Relaxed structures: ZrSe3

Biaxial strain was applied to a sheet of ZrSe3 in its plane. Positive strain is tensile. Only the atoms relaxed in the strained cells.

A sheet of ZrSe3, relaxed in PBEsol (Quantum ESPRESSO):
8
Lattice="5.3505 0 0 0 3.7216 0 0 0 19.2903" pbc="T T F"
Se 2.222 0.93 6.567
Se 4.598 0.93 6.567
Zr 3.41 2.791 8.171
Se 0.735 2.791 9.129
Se 3.41 0.93 10.161
Zr 0.735 0.93 11.12
Se 1.923 2.791 12.723
Se 4.897 2.791 12.723

A sheet of ZrSe3, relaxed in optB86b-vdW (VASP):
8
Lattice="5.4281 0 0 0 3.7459 0 0 0 19.2903" pbc="T T F"
Se 2.264 0.936 6.536
Se 4.655 0.936 6.536
Zr 3.459 2.809 8.163
Se 0.745 2.809 9.126
Se 3.459 0.936 10.165
Zr 0.745 0.936 11.128
Se 1.941 2.809 12.754
Se 4.978 2.809 12.754

A sheet of ZrSe3, -0.8% biaxial strain in its plane, relaxed in PBEsol (Quantum ESPRESSO):
8
Lattice="5.3078 0 0 0 3.6921 0 0 0 19.2903" pbc="T T F"
Se 2.193 0.923 6.549
Se 4.572 0.923 6.549
Zr 3.383 2.769 8.159
Se 0.729 2.769 9.13
Se 3.383 0.923 10.161
Zr 0.729 0.923 11.131
Se 1.918 2.769 12.742
Se 4.847 2.769 12.742

A sheet of ZrSe3, -0.8% biaxial strain in its plane, relaxed in optB86b-vdW (VASP):
8
Lattice="5.3861 0 0 0 3.7157 0 0 0 19.2903" pbc="T T F"
Se 2.236 0.929 6.518
Se 4.629 0.929 6.518
Zr 3.433 2.787 8.153
Se 0.74 2.787 9.126
Se 3.433 0.929 10.165
Zr 0.74 0.929 11.137
Se 1.936 2.787 12.772
Se 4.929 2.787 12.772

A sheet of ZrSe3, +0.8% biaxial strain in its plane, relaxed in PBEsol (Quantum ESPRESSO):
8
Lattice="5.3934 0 0 0 3.7516 0 0 0 19.2903" pbc="T T F"
Se 2.251 0.938 6.586
Se 4.624 0.938 6.586
Zr 3.437 2.814 8.181
Se 0.741 2.814 9.128
Se 3.437 0.938 10.162
Zr 0.741 0.938 11.109
Se 1.927 2.814 12.704
Se 4.947 2.814 12.704

A sheet of ZrSe3, +0.8% biaxial strain in its plane, relaxed in optB86b-vdW (VASP):
8
Lattice="5.473 0 0 0 3.7756 0 0 0 19.2903" pbc="T T F"
Se 2.293 0.944 6.555
Se 4.683 0.944 6.555
Zr 3.488 2.832 8.173
Se 0.752 2.832 9.125
Se 3.488 0.944 10.165
Zr 0.752 0.944 11.117
Se 1.946 2.832 12.735
Se 5.03 2.832 12.735

A sheet of ZrSe3, +1.6% biaxial strain in its plane, relaxed in PBEsol (Quantum ESPRESSO):
8
Lattice="5.4362 0 0 0 3.7814 0 0 0 19.2903" pbc="T T F"
Se 2.279 0.945 6.604
Se 4.65 0.945 6.604
Zr 3.465 2.836 8.191
Se 0.746 2.836 9.127
Se 3.465 0.945 10.163
Zr 0.746 0.945 11.099
Se 1.932 2.836 12.686
Se 4.997 2.836 12.686

A sheet of ZrSe3, +1.6% biaxial strain in its plane, relaxed in optB86b-vdW (VASP):
8
Lattice="5.5164 0 0 0 3.8056 0 0 0 19.2903" pbc="T T F"
Se 2.321 0.951 6.573
Se 4.71 0.951 6.573
Zr 3.516 2.854 8.183
Se 0.757 2.854 9.124
Se 3.516 0.951 10.166
Zr 0.757 0.951 11.108
Se 1.952 2.854 12.717
Se 5.08 2.854 12.717
